Relaxed structures from a DFT study of Li on In's site in In2O3 (Ia-3)

They can include metastable forms and reference structures, such as a clean host or a free molecule. Learned potentials proposed many of the starting structures, and made any amorphous part.

A periodic cell (In63LiO96, charge +1, atomic moments summing to 0.9 μB), relaxed in r2SCAN:
160
Lattice="-10.1568 -10.1568 0 -10.1568 0 -10.1568 0 -10.1568 -10.1568" pbc="T T T"
O -11.467 -11.502 -19.314
O -14.261 -13.802 -18.971
O -16.583 -16.184 -18.893
O -9.01 -10.63 -18.284
In -13.073 -15.274 -17.781
In -12.374 -10.158 -17.775
In -10.254 -7.527 -17.534
In -15.252 -12.704 -17.434
O -9.001 -9.703 -17.277
O -16.59 -14.278 -16.651
O -13.903 -11.129 -16.662
O -16.322 -18.881 -16.557
O -14.296 -16.687 -16.579
O -11.183 -11.601 -16.541
O -18.929 -16.738 -16.258
O -13.821 -13.905 -16.215
O -11.464 -8.814 -16.236
In -5.117 -10.163 -15.262
In -12.706 -17.444 -15.249
In -15.229 -15.233 -15.239
In -17.778 -13.044 -15.224
In -12.741 -12.382 -15.204
In -10.223 -10.224 -15.178
In -7.533 -7.92 -15.195
In -10.157 -5.095 -15.23
O -13.831 -18.975 -14.281
O -11.584 -13.905 -14.262
O -8.756 -11.496 -14.271
O -13.778 -8.829 -14.297
O -16.651 -16.54 -14.249
O -9.169 -8.745 -14.04
O -11.135 -16.669 -13.9
O -16.201 -13.807 -13.897
O -14.277 -11.574 -13.896
O -11.111 -6.521 -13.909
O -13.893 -16.204 -13.815
O -18.976 -14.279 -13.809
O -8.804 -14.261 -13.809
O -11.528 -11.158 -13.773
O -6.409 -9.168 -13.771
In -15.217 -17.766 -13.028
In -10.151 -12.719 -13.026
In -17.425 -15.236 -12.696
In -12.359 -15.236 -12.696
In -13.058 -10.157 -12.674
In -7.943 -10.173 -12.713
In -2.902 -10.157 -12.718
In -12.352 -5.079 -12.697
In -10.151 -17.752 -12.366
In -15.217 -12.705 -12.364
In -10.151 -7.624 -12.381
In -5.065 -12.7 -12.349
O -11.528 -19.314 -11.619
O -8.804 -16.21 -11.583
O -13.893 -14.267 -11.577
O -16.566 -11.146 -11.621
O -6.406 -11.132 -11.583
O -11.484 -9.181 -11.603
O -8.82 -6.036 -11.584
O -11.136 -13.804 -11.493
O -9.176 -11.577 -11.507
O -14.26 -8.737 -11.508
O -4.121 -8.739 -11.496
O -6.044 -6.509 -11.495
O -11.112 -3.638 -11.485
O -19.325 -11.569 -11.354
O -8.729 -8.803 -11.192
O -11.584 -16.567 -11.13
O -16.652 -13.931 -11.143
O -6.495 -13.891 -11.118
O -13.832 -11.496 -11.111
O -3.623 -11.485 -11.096
O -11.575 -6.415 -11.137
In -10.225 -20.249 -10.216
In -7.587 -17.448 -10.162
In -10.154 -15.215 -10.176
In -17.69 -12.394 -10.196
In -7.613 -12.354 -10.157
In -10.152 -10.154 -10.17
In -5.088 -10.157 -10.153
In -12.702 -7.959 -10.157
In -2.584 -7.933 -10.187
In -7.621 -7.27 -10.168
In -15.231 -5.082 -10.158
In -10.157 -5.063 -10.163
In -5.072 -5.081 -10.153
In -12.691 -2.88 -10.151
In -12.706 -13.027 -10.144
In -15.274 -10.151 -10.129
O -8.737 -13.885 -9.183
O -11.57 -11.494 -9.19
O -16.623 -8.79 -9.232
O -6.519 -8.81 -9.192
O -13.829 -6.432 -9.188
O -3.664 -6.408 -9.178
O -8.772 -3.578 -9.135
O -1.026 -8.716 -8.852
O -9.195 -16.64 -8.848
O -14.295 -13.783 -8.813
O -16.321 -11.591 -8.835
O -6.051 -11.577 -8.811
O -11.106 -8.721 -8.831
O -9.186 -6.447 -8.82
O -11.508 -14.268 -8.729
O -8.817 -11.123 -8.741
O -13.882 -9.195 -8.727
O -3.745 -9.185 -8.729
O -6.434 -6.036 -8.741
O -11.525 -4.132 -8.735
In -10.157 -12.702 -7.958
In -15.294 -7.659 -7.956
In -5.095 -7.61 -7.958
In -10.254 -2.632 -7.859
In -7.958 -15.246 -7.632
Li -17.05 -10.153 -7.618
In -12.342 -10.157 -7.618
In -7.285 -10.157 -7.618
In -7.958 -5.068 -7.603
In -2.916 -5.04 -7.612
In -10.157 -7.613 -7.279
In -5.137 -2.498 -7.278
O -13.883 -11.117 -6.509
O -8.818 -9.192 -6.495
O -11.508 -6.047 -6.507
O -1.367 -6.026 -6.502
O -6.426 -4.13 -6.5
O -9.186 -13.867 -6.416
O -11.106 -11.595 -6.405
O -6.051 -8.739 -6.425
O -4.104 -6.511 -6.422
O -9.196 -3.675 -6.387
O -8.738 -6.43 -6.052
O -6.519 -11.505 -6.044
O -11.571 -8.821 -6.046
O -3.672 -3.725 -6.047
O -6.465 -1.368 -6.001
In -12.702 -12.355 -5.078
In -10.153 -10.16 -5.066
In -5.088 -10.158 -5.083
In -7.613 -7.96 -5.079
In -2.534 -7.279 -5.086
In -10.154 -5.1 -5.059
In -5.074 -5.076 -5.078
In -7.587 -2.867 -5.073
O -6.493 -6.425 -4.118
O -1.418 -3.743 -4.099
O -8.728 -11.51 -4.044
O -6.406 -9.183 -3.652
O -9.176 -8.737 -3.728
O -3.721 -6.055 -3.661
O -6.033 -3.668 -3.722
O -4.103 -1.42 -3.728
O -11.484 -11.133 -3.633
In -10.15 -12.691 -2.855
In -5.064 -7.615 -2.887
In -7.943 -10.141 -2.522
In -7.261 -5.079 -2.54
O -6.034 -6.492 -1.356
O -3.721 -4.103 -1.418
O -8.757 -8.818 -0.964

A periodic cell (In31LiO48, charge +2), relaxed in HSE06:
80
Lattice="0 0 -10.1568 0 10.1568 0 10.1568 0 0" pbc="T T T"
In 2.645 7.941 -10.138
O 3.753 1.428 -9.277
O 6.49 3.744 -9.201
O 8.834 8.833 -9.155
O 1.407 6.538 -9.147
O 6.072 6.507 -8.867
O 4.123 8.748 -8.87
O 9.22 1.442 -8.847
O 0.974 3.731 -8.848
O 6.479 0.982 -8.73
O 3.733 4.173 -8.741
O 8.8 6.046 -8.733
In 5.046 2.55 -7.978
O 1.368 9.23 -7.993
Li 3.361 0.168 -7.863
In 10.083 7.545 -7.859
In 2.208 5.108 -7.644
In 7.225 5.089 -7.648
In 7.964 10.15 -7.617
In 10.026 2.708 -7.386
In 5.068 7.615 -7.407
O 1.842 9.7 -6.72
O 8.758 4.139 -6.496
O 3.71 6.188 -6.508
O 6.261 9.195 -6.526
O 4.037 1.444 -6.413
O 6.027 3.668 -6.435
O 0.92 6.368 -6.385
O 9.06 8.711 -6.35
O 2.984 8.945 -6.251
O 8.918 1.333 -6.098
O 1.389 3.548 -6.128
O 6.46 6.443 -6.097
In 5.112 0.149 -5.119
In 7.619 2.908 -5.098
In 5.078 5.131 -5.096
In 2.643 2.258 -5.04
In 10.125 5.035 -5.035
In 2.43 7.218 -5.039
In 7.525 7.922 -5.032
In 10.049 10.064 -4.951
O 6.561 1.374 -4.149
O 3.675 3.807 -4.115
O 8.708 6.407 -4.082
O 1.361 8.773 -3.976
O 1.022 1.377 -3.881
O 9.187 3.623 -3.75
O 4.071 6.558 -3.769
O 5.981 8.802 -3.782
O 6.425 4.133 -3.685
O 3.783 1.011 -3.64
O 1.303 6.012 -3.628
O 8.761 9.131 -3.576
In 5.12 2.596 -2.873
In 10.142 7.596 -2.802
In 2.236 0.006 -2.523
In 7.239 0.021 -2.535
In 2.895 5.101 -2.53
In 7.945 5.08 -2.531
In 0.023 2.564 -2.226
In 5.082 7.642 -2.217
O 8.814 1.016 -1.476
O 6.074 1.447 -1.37
O 4.121 3.688 -1.368
O 1.359 4.111 -1.425
O 6.426 6.088 -1.45
O 3.758 9.193 -1.447
O 9.186 6.518 -1.315
O 1.011 8.758 -1.153
O 1.411 1.357 -1.027
O 8.749 3.76 -0.989
O 3.676 6.423 -0.995
O 6.524 8.838 -0.978
In 10.085 0.065 -0.078
In 5.089 0.034 -0.011
In 7.605 2.233 -0.028
In 2.572 2.894 -0.019
In 0.017 5.12 -0.023
In 5.097 5.083 -0.038
In 7.631 7.304 -0.012

A periodic cell (In31LiO48, charge +1, net moment 1 μB), relaxed in HSE06:
80
Lattice="0 0 -10.1568 0 10.1568 0 10.1568 0 0" pbc="T T T"
In 5.092 5.074 -10.152
In 5.051 -0.001 -10.129
In 7.614 7.287 -10.142
O 3.724 1.397 -9.264
O 6.476 3.735 -9.182
O 1.383 6.597 -9.124
O 8.865 8.816 -9.147
O 9.159 1.461 -8.873
O 0.962 3.747 -8.846
O 3.715 4.139 -8.751
O 6.037 6.527 -8.805
O 4.019 8.727 -8.84
O 6.445 0.962 -8.73
O 8.775 6.021 -8.74
O 1.158 9.707 -8.101
In 5.019 2.504 -7.959
In 10.044 7.492 -7.853
Li 3.322 0.005 -7.619
In 7.97 -0.001 -7.618
In 2.207 5.079 -7.619
In 7.2 5.079 -7.619
In 10.044 2.665 -7.383
In 5.017 7.653 -7.276
O 1.168 0.435 -7.142
O 8.775 4.137 -6.496
O 3.714 6.018 -6.486
O 6.444 9.193 -6.507
O 4.02 1.431 -6.396
O 6.039 3.629 -6.431
O 0.961 6.409 -6.39
O 9.159 8.695 -6.363
O 8.868 1.341 -6.09
O 1.383 3.56 -6.112
O 6.476 6.42 -6.055
O 3.722 8.759 -5.973
In 5.051 0.001 -5.109
In 7.616 2.87 -5.094
In 5.092 5.082 -5.084
In 2.578 7.279 -5.062
In 7.569 7.93 -5.051
In 2.649 2.244 -5.039
In 0.009 5.042 -5.046
In 10.076 10.087 -4.984
O 6.521 1.331 -4.147
O 3.683 3.768 -4.096
O 8.743 6.404 -4.088
O 1.402 8.799 -4.043
O 1.014 1.396 -3.88
O 9.201 3.631 -3.755
O 6.446 4.097 -3.669
O 1.36 6.044 -3.654
O 4.132 6.486 -3.721
O 6.06 8.748 -3.726
O 3.769 0.998 -3.611
O 8.805 9.143 -3.59
In 5.118 2.549 -2.872
In 0.018 7.593 -2.847
In 2.236 0 -2.54
In 7.237 0 -2.54
In 2.913 5.078 -2.539
In 7.96 5.078 -2.539
In 0.019 2.563 -2.233
In 5.116 7.608 -2.208
O 8.806 1.013 -1.49
O 3.767 9.159 -1.468
O 6.061 1.41 -1.353
O 4.134 3.671 -1.359
O 1.36 4.112 -1.425
O 6.445 6.06 -1.411
O 9.2 6.524 -1.324
O 1.014 8.761 -1.201
O 1.402 1.357 -1.036
O 8.744 3.751 -0.99
O 3.682 6.389 -0.983
O 6.519 8.825 -0.935
In 10.076 0.07 -0.095
In 7.569 2.226 -0.029
In 2.58 2.877 -0.018
In 0.009 5.114 -0.033
In 2.647 7.913 -0.041

A periodic cell (In31LiO48), relaxed in HSE06:
80
Lattice="0 0 -10.1568 0 10.1568 0 10.1568 0 0" pbc="T T T"
In 5.045 0.004 -10.121
In 10.144 0.074 -10.136
In 5.097 5.077 -10.147
In 7.616 7.291 -10.134
O 3.72 1.413 -9.275
O 6.486 3.741 -9.183
O 8.792 8.824 -9.171
O 1.4 6.59 -9.139
O 9.126 1.477 -8.859
O 4.042 8.714 -8.852
O 0.962 3.723 -8.835
O 6.044 6.52 -8.8
O 6.425 0.964 -8.727
O 3.716 4.149 -8.747
O 8.808 6.052 -8.729
O 1.114 9.66 -8.175
In 5.015 2.499 -7.956
In 10.115 7.609 -7.888
In 7.948 -0.001 -7.618
In 2.192 5.079 -7.619
In 7.245 5.078 -7.618
Li 3.073 10.154 -7.609
In 10.116 2.547 -7.349
In 5.014 7.657 -7.281
O 1.12 0.489 -7.067
O 8.808 4.104 -6.507
O 3.716 6.008 -6.489
O 6.424 9.191 -6.509
O 4.042 1.443 -6.384
O 6.045 3.636 -6.436
O 0.963 6.432 -6.401
O 9.126 8.679 -6.377
O 8.796 1.332 -6.067
O 1.401 3.566 -6.098
O 6.486 6.416 -6.053
O 3.718 8.747 -5.964
In 7.618 2.864 -5.103
In 0.002 5.045 -5.07
In 5.098 5.08 -5.089
In 2.574 7.269 -5.062
In 7.579 7.938 -5.055
In 10.144 10.081 -5.1
In 5.046 10.152 -5.115
In 2.647 2.223 -5.049
O 6.512 1.333 -4.132
O 3.686 3.762 -4.097
O 8.743 6.405 -4.092
O 1.413 8.793 -4.043
O 1.012 1.393 -3.892
O 9.206 3.631 -3.751
O 6.451 4.101 -3.668
O 1.356 6.036 -3.659
O 4.139 6.483 -3.719
O 6.072 8.745 -3.726
O 3.765 0.99 -3.61
O 8.833 9.166 -3.628
In 5.121 2.542 -2.874
In 0.015 7.614 -2.85
In 2.222 0.001 -2.54
In 7.275 0 -2.541
In 2.909 5.078 -2.539
In 7.973 5.078 -2.54
In 0.014 2.542 -2.23
In 5.12 7.615 -2.204
O 8.833 0.989 -1.451
O 3.763 9.168 -1.469
O 6.073 1.411 -1.353
O 4.14 3.674 -1.362
O 1.355 4.119 -1.422
O 6.451 6.056 -1.412
O 9.207 6.525 -1.329
O 1.012 8.763 -1.189
O 1.413 1.363 -1.036
O 8.743 3.752 -0.988
O 3.685 6.396 -0.983
O 6.512 8.823 -0.949
In 7.579 2.22 -0.024
In 2.574 2.89 -0.018
In 0.003 5.111 -0.009
In 2.647 7.934 -0.028

A periodic cell (In31LiO48, charge -1, net moment 1 μB), relaxed in HSE06:
80
Lattice="0 0 -10.1568 0 10.1568 0 10.1568 0 0" pbc="T T T"
In 7.611 7.292 -10.152
In 0.045 0.009 -10.119
In 7.623 2.195 -10.148
In 2.554 2.856 -10.144
In 5.064 5.08 -10.148
In 10.144 5.064 -10.15
O 3.711 1.343 -9.236
O 6.492 3.745 -9.184
O 1.406 6.384 -9.202
O 8.743 8.819 -9.193
O 4.249 8.508 -8.926
O 6.439 0.962 -8.753
O 9.192 1.425 -8.813
O 0.965 3.641 -8.815
O 6.003 6.551 -8.807
O 1.407 9.15 -8.777
O 3.727 4.113 -8.737
O 8.789 6.061 -8.738
In 5.038 2.489 -7.951
In 0.048 7.654 -7.974
In 7.965 0 -7.624
In 2.188 5.066 -7.616
In 7.276 5.067 -7.618
Li 2.665 0.109 -7.526
In 0.022 2.517 -7.258
In 5.092 7.59 -7.15
O 1.303 1.004 -6.479
O 8.828 4.103 -6.503
O 3.736 5.995 -6.479
O 6.452 9.183 -6.493
O 4.149 1.496 -6.355
O 6.066 3.669 -6.438
O 0.979 6.508 -6.433
O 9.199 8.734 -6.433
O 8.694 1.338 -6.054
O 1.431 3.763 -6.039
O 6.522 6.404 -6.025
O 3.713 8.76 -6.047
In 0.023 0.014 -5.112
In 5.036 0.012 -5.129
In 2.543 2.163 -5.13
In 7.61 2.881 -5.085
In 5.067 5.043 -5.072
In 0.008 5.079 -5.085
In 2.553 7.292 -5.092
In 7.63 7.982 -5.077
O 6.49 1.345 -4.113
O 3.641 3.72 -4.1
O 8.739 6.428 -4.112
O 1.419 8.813 -4.12
O 0.964 1.425 -3.721
O 9.178 3.666 -3.731
O 6.42 4.11 -3.653
O 1.347 6.054 -3.664
O 4.116 6.485 -3.726
O 6.052 8.745 -3.733
O 8.819 9.202 -3.676
O 3.729 0.957 -3.637
In 5.061 2.532 -2.901
In 10.15 7.619 -2.907
In 2.18 0.007 -2.553
In 7.277 0.014 -2.558
In 2.879 5.069 -2.543
In 7.956 5.083 -2.537
In 10.155 2.534 -2.193
In 5.07 7.63 -2.2
O 8.817 0.963 -1.41
O 6.07 1.449 -1.369
O 1.342 4.099 -1.417
O 6.419 6.061 -1.405
O 0.942 8.741 -1.384
O 3.712 9.185 -1.413
O 4.111 3.669 -1.349
O 9.18 6.499 -1.349
O 1.419 1.343 -0.971
O 8.729 3.735 -0.97
O 3.643 6.431 -0.974
O 6.474 8.833 -0.964
In 5.057 0.075 -0.051
In 2.463 7.952 -0.049

A periodic cell (In31LiO48, charge -2), relaxed in HSE06:
80
Lattice="0 0 -10.1568 0 10.1568 0 10.1568 0 0" pbc="T T T"
In 7.605 2.182 -10.155
In 2.558 2.867 -10.151
In 0.005 5.074 -10.154
In 5.069 5.087 -10.147
In 7.603 7.274 -10.148
In 2.553 8.003 -10.098
In 0.029 10.15 -10.125
In 5.038 10.153 -10.115
O 3.719 1.403 -9.255
O 6.493 3.73 -9.194
O 1.427 6.397 -9.195
O 8.701 8.816 -9.188
O 4.161 8.668 -8.878
O 9.186 1.427 -8.816
O 0.967 3.647 -8.817
O 6.062 6.484 -8.8
O 1.314 9.163 -8.759
O 6.443 0.965 -8.738
O 3.728 4.137 -8.738
O 8.822 6.053 -8.738
In 5.037 2.497 -7.961
In 0.034 7.651 -7.976
In 2.186 5.079 -7.62
In 7.271 5.078 -7.62
Li 2.797 10.137 -7.618
In 7.962 10.156 -7.619
In 0.034 2.503 -7.263
In 5.035 7.659 -7.281
O 1.317 0.99 -6.48
O 8.823 4.104 -6.502
O 3.729 6.021 -6.501
O 6.441 9.189 -6.502
O 4.169 1.497 -6.356
O 6.063 3.674 -6.44
O 0.967 6.507 -6.422
O 9.186 8.727 -6.424
O 8.702 1.339 -6.052
O 1.428 3.757 -6.046
O 6.493 6.427 -6.046
O 3.714 8.758 -5.989
In 0.028 0.005 -5.115
In 5.038 0.004 -5.125
In 2.554 2.151 -5.142
In 7.604 2.881 -5.093
In 0.005 5.081 -5.086
In 5.068 5.068 -5.094
In 2.556 7.29 -5.09
In 7.606 7.974 -5.085
O 6.496 1.345 -4.106
O 3.648 3.726 -4.113
O 8.732 6.424 -4.111
O 1.411 8.809 -4.107
O 0.964 1.421 -3.723
O 9.182 3.659 -3.735
O 6.421 4.107 -3.662
O 1.345 6.05 -3.661
O 4.116 6.481 -3.725
O 6.048 8.739 -3.732
O 8.812 9.194 -3.669
O 3.725 0.966 -3.64
In 5.062 2.523 -2.894
In -0.001 7.626 -2.893
In 2.183 0 -2.541
In 7.261 0 -2.542
In 2.889 5.077 -2.541
In 7.96 5.077 -2.541
In 10.156 2.528 -2.191
In 5.062 7.632 -2.188
O 8.812 0.961 -1.413
O 6.05 1.416 -1.351
O 4.117 3.676 -1.359
O 1.345 4.104 -1.422
O 6.422 6.048 -1.423
O 0.964 8.734 -1.36
O 3.724 9.19 -1.442
O 9.183 6.497 -1.349
O 1.411 1.347 -0.974
O 8.733 3.731 -0.972
O 3.649 6.43 -0.971
O 6.495 8.811 -0.977

A periodic cell (In31LiO48, charge -1, net moment 1 μB), relaxed in HSE06:
80
Lattice="0 0 -10.1568 0 10.1568 0 10.1568 0 0" pbc="T T T"
In 7.609 7.275 -10.155
In 2.552 2.857 -10.141
In 2.543 7.997 -10.11
In 0.023 10.143 -10.129
In 5.035 10.146 -10.109
O 3.689 1.376 -9.159
O 6.522 3.754 -9.219
O 1.428 6.397 -9.2
O 8.696 8.819 -9.188
O 4.162 8.647 -8.901
O 9.194 1.425 -8.811
O 0.976 3.649 -8.813
O 3.734 4.151 -8.751
O 6.066 6.482 -8.806
O 1.306 9.158 -8.756
O 6.445 0.975 -8.739
O 8.825 6.05 -8.738
In 5.089 2.562 -8.086
In 0.023 7.64 -7.983
Li 2.677 10.062 -7.675
In 2.187 5.093 -7.625
In 7.276 5.082 -7.625
In 7.966 10.153 -7.619
In 0.048 2.503 -7.27
In 5.039 7.664 -7.299
O 1.413 1 -6.472
O 8.798 4.091 -6.504
O 3.732 6.048 -6.505
O 6.433 9.194 -6.488
O 6.009 3.605 -6.434
O 0.967 6.512 -6.424
O 9.19 8.729 -6.427
O 4.232 1.614 -6.314
O 8.746 1.333 -6.05
O 6.493 6.411 -6.058
O 1.414 3.767 -6.044
O 3.686 8.833 -6.038
In 7.617 2.861 -5.085
In 5.068 5.082 -5.087
In 10.146 5.09 -5.09
In 2.556 7.307 -5.102
In 7.621 7.959 -5.091
In 0.045 10.145 -5.121
In 2.46 2.207 -5.035
In 5.055 10.072 -5.04
O 6.477 1.322 -4.12
O 3.647 3.729 -4.11
O 8.727 6.418 -4.112
O 1.423 8.811 -4.108
O 3.715 0.973 -3.677
O 0.938 1.408 -3.705
O 9.182 3.653 -3.737
O 6.418 4.094 -3.674
O 1.34 6.054 -3.669
O 4.108 6.496 -3.737
O 6.07 8.702 -3.717
O 8.819 9.19 -3.674
In 5.07 2.527 -2.88
In 10.155 7.62 -2.888
In 2.874 5.087 -2.539
In 7.955 5.074 -2.545
In 2.18 10.149 -2.533
In 7.277 10.141 -2.529
In 10.15 2.535 -2.179
In 5.06 7.624 -2.179
O 8.818 0.958 -1.413
O 4.11 3.663 -1.351
O 1.344 4.099 -1.421
O 6.418 6.047 -1.433
O 9.179 6.492 -1.351
O 0.964 8.728 -1.358
O 3.73 9.202 -1.45
O 6.046 1.411 -1.344
O 1.422 1.342 -0.97
O 8.732 3.733 -0.975
O 3.638 6.43 -0.984
O 6.494 8.812 -0.973
In 7.626 2.178 -0.008
In 0.005 5.076 -0.001
In 5.067 5.108 -0.01

A periodic cell (In31LiO48, charge +4), relaxed in HSE06:
80
Lattice="0 0 -10.1568 0 10.1568 0 10.1568 0 0" pbc="T T T"
O 3.803 1.459 -9.287
O 6.497 3.758 -9.173
O 8.753 8.816 -9.188
O 1.357 6.51 -9.122
O 6.028 6.569 -8.859
O 9.199 1.446 -8.841
O 0.987 3.722 -8.835
O 6.452 0.977 -8.713
O 3.747 4.176 -8.69
O 8.756 6.011 -8.745
O 1.033 9.268 -8.464
O 3.597 8.64 -8.268
Li 3.349 0.526 -7.857
In 5.083 2.579 -7.937
In 9.991 7.474 -7.853
In 7.25 5.048 -7.63
In 2.213 5.096 -7.617
In 7.976 10.146 -7.635
In 10.043 2.697 -7.383
O 1.779 9.735 -7.407
In 5.227 7.517 -7.255
O 2.733 8.713 -7.135
O 8.783 4.123 -6.483
O 6.264 9.182 -6.495
O 4.017 1.376 -6.36
O 6.032 3.654 -6.392
O 3.733 6.231 -6.429
O 0.934 6.358 -6.376
O 9.088 8.708 -6.361
O 8.949 1.318 -6.099
O 1.419 3.533 -6.11
O 6.551 6.387 -6.031
In 5.198 0.181 -5.051
In 7.666 2.906 -5.075
In 2.653 2.258 -4.983
In 10.144 5.006 -5.024
In 5.117 5.115 -5.027
In 2.445 7.122 -4.982
In 7.585 7.919 -4.987
In 10.075 10.08 -4.958
O 1.512 8.805 -4.164
O 6.621 1.383 -4.12
O 3.692 3.807 -4.081
O 8.745 6.397 -4.073
O 1.051 1.359 -3.851
O 9.214 3.616 -3.733
O 6.461 4.14 -3.658
O 4.099 6.556 -3.707
O 6.016 8.8 -3.741
O 3.832 0.988 -3.573
O 1.313 5.997 -3.588
O 8.822 9.128 -3.576
In 5.149 2.637 -2.855
In 0.001 7.577 -2.837
In 2.259 0.013 -2.502
In 7.301 0.031 -2.529
In 2.909 5.092 -2.482
In 7.966 5.088 -2.506
In 0.046 2.557 -2.214
In 5.085 7.658 -2.159
O 8.838 1.023 -1.475
O 6.152 1.524 -1.386
O 1.368 4.108 -1.409
O 6.425 6.1 -1.422
O 4.137 3.699 -1.329
O 9.195 6.524 -1.308
O 0.983 8.763 -1.311
O 3.729 9.2 -1.206
O 1.432 1.346 -0.995
O 8.765 3.764 -0.984
O 6.478 8.889 -0.953
O 3.664 6.446 -0.942
In 10.077 0.049 -0.084
In 5.151 0.209 -0.109
In 7.655 2.272 0
In 2.563 2.913 -0.009
In 0.004 5.099 -0.021
In 5.097 5.091 -0.004
In 7.621 7.311 -0.028
In 2.466 7.889 -0.043

A periodic cell (In31LiO48, charge +3, net moment 1 μB), relaxed in HSE06:
80
Lattice="0 0 -10.1568 0 10.1568 0 10.1568 0 0" pbc="T T T"
O 3.764 1.44 -9.289
O 6.484 3.735 -9.199
O 1.383 6.59 -9.119
O 8.877 8.811 -9.147
O 9.231 1.424 -8.855
O 6.07 6.505 -8.878
O 0.978 3.75 -8.846
O 4.072 8.762 -8.836
O 6.475 0.973 -8.728
O 3.734 4.185 -8.729
O 8.776 6.012 -8.747
In 5.05 2.56 -7.976
Li 3.478 0.235 -7.905
O 1.392 9.342 -7.91
In 10.009 7.474 -7.843
In 2.214 5.119 -7.64
In 7.212 5.069 -7.649
In 7.972 10.151 -7.623
In 10.025 2.712 -7.402
In 5.094 7.606 -7.42
O 1.891 9.732 -6.751
O 8.759 4.139 -6.502
O 3.696 6.238 -6.49
O 6.266 9.188 -6.525
O 4.024 1.411 -6.421
O 6.012 3.664 -6.427
O 0.914 6.372 -6.378
O 9.087 8.719 -6.346
O 2.905 8.982 -6.315
O 8.916 1.339 -6.101
O 1.391 3.546 -6.13
O 6.464 6.439 -6.104
In 5.154 0.167 -5.108
In 7.62 2.914 -5.099
In 5.082 5.136 -5.088
In 2.645 2.265 -5.038
In 10.122 5.013 -5.032
In 2.419 7.169 -4.996
In 7.526 7.91 -5.028
In 9.99 10.107 -4.892
O 6.583 1.376 -4.139
O 3.674 3.813 -4.119
O 8.713 6.4 -4.09
O 1.371 8.771 -4.031
O 1.028 1.377 -3.87
O 4.073 6.557 -3.758
O 5.981 8.799 -3.779
O 3.79 1.009 -3.651
O 9.185 3.613 -3.748
O 6.426 4.137 -3.687
O 1.294 5.988 -3.61
O 8.751 9.115 -3.551
In 5.125 2.601 -2.87
In 10.142 7.584 -2.812
In 2.246 0.007 -2.531
In 7.227 0.017 -2.525
In 2.898 5.085 -2.52
In 7.947 5.072 -2.532
In 0.025 2.568 -2.221
In 5.089 7.634 -2.213
O 8.803 1.018 -1.495
O 6.426 6.082 -1.455
O 6.067 1.444 -1.368
O 4.122 3.681 -1.364
O 1.359 4.109 -1.417
O 3.762 9.185 -1.443
O 9.188 6.513 -1.316
O 1.016 8.753 -1.191
O 1.411 1.348 -1.02
O 8.75 3.756 -0.985
O 3.674 6.409 -0.991
O 6.524 8.838 -0.961
In 10.062 0.054 -0.128
In 5.09 0.033 -0.018
In 7.603 2.231 -0.03
In 2.567 2.898 -0.017
In 0.017 5.118 -0.032
In 5.099 5.074 -0.04
In 7.631 7.293 -0.024
In 2.643 7.924 -0.012

A periodic cell (In31LiO48, charge +2), relaxed in DD-RSH-CAM:
80
Lattice="0 0 -10.1568 0 10.1568 0 10.1568 0 0" pbc="T T T"
In 2.643 7.94 -10.145
O 3.768 1.44 -9.285
O 6.482 3.743 -9.197
O 1.404 6.542 -9.151
O 8.844 8.836 -9.154
O 9.223 1.44 -8.851
O 6.072 6.499 -8.857
O 4.133 8.737 -8.886
O 0.969 3.744 -8.844
O 3.722 4.171 -8.752
O 6.484 0.982 -8.738
O 8.796 6.054 -8.736
In 5.048 2.553 -7.978
O 1.389 9.184 -7.953
Li 3.369 0.162 -7.861
In 10.083 7.543 -7.855
In 2.204 5.111 -7.649
In 7.226 5.091 -7.646
In 7.966 10.152 -7.621
In 10.016 2.718 -7.392
In 5.064 7.615 -7.405
O 1.855 9.655 -6.713
O 8.754 4.138 -6.49
O 3.707 6.18 -6.504
O 6.256 9.194 -6.516
O 4.05 1.453 -6.401
O 6.027 3.681 -6.441
O 0.918 6.357 -6.389
O 9.057 8.716 -6.352
O 2.968 8.914 -6.258
O 8.924 1.332 -6.104
O 1.385 3.531 -6.128
O 6.454 6.45 -6.094
In 5.124 0.16 -5.11
In 7.616 2.914 -5.1
In 5.076 5.131 -5.097
In 2.648 2.26 -5.032
In 10.122 5.037 -5.038
In 2.424 7.208 -5.04
In 7.526 7.927 -5.038
In 10.047 10.061 -4.947
O 6.561 1.385 -4.143
O 3.682 3.807 -4.109
O 8.709 6.41 -4.079
O 1.352 8.764 -3.973
O 1.027 1.365 -3.878
O 4.071 6.553 -3.765
O 5.99 8.807 -3.775
O 9.186 3.631 -3.749
O 6.431 4.133 -3.689
O 3.781 1.014 -3.643
O 1.307 6.006 -3.637
O 8.754 9.137 -3.578
In 5.119 2.598 -2.873
In 10.138 7.595 -2.813
In 2.232 0.007 -2.525
In 7.237 0.022 -2.533
In 2.898 5.103 -2.53
In 7.944 5.083 -2.531
In 0.022 2.572 -2.222
In 5.083 7.645 -2.216
O 8.805 1.024 -1.475
O 6.075 1.445 -1.372
O 4.125 3.699 -1.372
O 1.362 4.118 -1.42
O 6.432 6.09 -1.442
O 3.752 9.19 -1.448
O 9.186 6.518 -1.32
O 1.013 8.769 -1.158
O 1.403 1.369 -1.031
O 8.751 3.761 -0.992
O 3.684 6.427 -0.998
O 6.523 8.835 -0.981
In 10.075 0.067 -0.095
In 5.09 0.033 -0.012
In 7.601 2.237 -0.025
In 2.575 2.901 -0.026
In 0.013 5.123 -0.02
In 5.097 5.086 -0.034
In 7.629 7.302 -0.007
